Relaxed structures: Fe3GaAl2

In Fe3GaAl2, every Al atom was replaced by Zn, Cd, In or Tl. Each began in the structure of Fe3GaAl2, and the atoms and the lattice relaxed within its symmetry.

Fe3GaAl2 (P4/mmm), spin-polarized, relaxed in r2SCAN (our DFT code) (doubtful):
{"group": "P4/mmm", "cell": {"a": 3.081, "c": 7.98}, "sites": [["Al", "2h", 0.5, 0.5, 0.1658], ["Fe", "1a", 0, 0, 0], ["Fe", "2g", 0, 0, 0.3333], ["Ga", "1d", 0.5, 0.5, 0.5]]}

Fe3GaZn2 (P4/mmm), spin-polarized, unstable to distortion according to a learned potential, relaxed in LDA (our DFT code) (doubtful):
{"group": "P4/mmm", "cell": {"a": 2.831, "c": 8.456}, "sites": [["Fe", "1a", 0, 0, 0], ["Fe", "2g", 0, 0, 0.3358], ["Ga", "1d", 0.5, 0.5, 0.5], ["Zn", "2h", 0.5, 0.5, 0.168]]}

Fe3GaZn2 (P4/mmm), spin-polarized, unstable to distortion according to a learned potential, relaxed in r2SCAN (our DFT code) (doubtful):
{"group": "P4/mmm", "cell": {"a": 3.14, "c": 7.841}, "sites": [["Fe", "1a", 0, 0, 0], ["Fe", "2g", 0, 0, 0.3355], ["Ga", "1d", 0.5, 0.5, 0.5], ["Zn", "2h", 0.5, 0.5, 0.165]]}

Fe3GaCd2 (P4/mmm), spin-polarized, relaxed in LDA (our DFT code) (doubtful: it relaxed to a cell whose proportions differ from the given one's by over 8%):
{"group": "P4/mmm", "cell": {"a": 2.767, "c": 10.547}, "sites": [["Cd", "2h", 0.5, 0.5, 0.1818], ["Fe", "1a", 0, 0, 0], ["Fe", "2g", 0, 0, 0.3632], ["Ga", "1d", 0.5, 0.5, 0.5]]}

Fe3GaIn2 (P4/mmm), spin-polarized, relaxed in LDA (our DFT code) (doubtful):
{"group": "P4/mmm", "cell": {"a": 2.924, "c": 9.458}, "sites": [["Fe", "1a", 0, 0, 0], ["Fe", "2g", 0, 0, 0.3633], ["Ga", "1d", 0.5, 0.5, 0.5], ["In", "2h", 0.5, 0.5, 0.1812]]}

Fe3GaIn2 (P4/mmm), spin-polarized, relaxed in r2SCAN (our DFT code) (doubtful):
{"group": "P4/mmm", "cell": {"a": 3.253, "c": 8.725}, "sites": [["Fe", "1a", 0, 0, 0], ["Fe", "2g", 0, 0, 0.3597], ["Ga", "1d", 0.5, 0.5, 0.5], ["In", "2h", 0.5, 0.5, 0.1748]]}

Fe3GaTl2 (P4/mmm), spin-polarized, unstable to distortion according to a learned potential, relaxed in LDA (our DFT code):
{"group": "P4/mmm", "cell": {"a": 3.094, "c": 9.221}, "sites": [["Fe", "1a", 0, 0, 0], ["Fe", "2g", 0, 0, 0.3741], ["Ga", "1d", 0.5, 0.5, 0.5], ["Tl", "2h", 0.5, 0.5, 0.1807]]}

Fe3GaCd2 (P4/mmm), held on the lattice of Fe3GaAl2, spin-polarized, relaxed in PBEsol (VASP) (doubtful):
{"group": "P4/mmm", "cell": {"a": 2.851, "c": 8.527}, "sites": [["Cd", "2h", 0.5, 0.5, 0.1764], ["Fe", "1a", 0, 0, 0], ["Fe", "2g", 0, 0, 0.358], ["Ga", "1d", 0.5, 0.5, 0.5]]}

Fe3GaCd2 (P4/mmm), held on the lattice of Fe3GaAl2, spin-polarized, relaxed in LDA (our DFT code) (doubtful):
{"group": "P4/mmm", "cell": {"a": 2.821, "c": 8.435}, "sites": [["Cd", "2h", 0.5, 0.5, 0.1756], ["Fe", "1a", 0, 0, 0], ["Fe", "2g", 0, 0, 0.3567], ["Ga", "1d", 0.5, 0.5, 0.5]]}

Fe3GaCd2 (P4/mmm), held on the lattice of Fe3GaAl2, spin-polarized, relaxed in r2SCAN (our DFT code) (doubtful):
{"group": "P4/mmm", "cell": {"a": 3.001, "c": 8.143}, "sites": [["Cd", "2h", 0.5, 0.5, 0.1752], ["Fe", "1a", 0, 0, 0], ["Fe", "2g", 0, 0, 0.3556], ["Ga", "1d", 0.5, 0.5, 0.5]]}
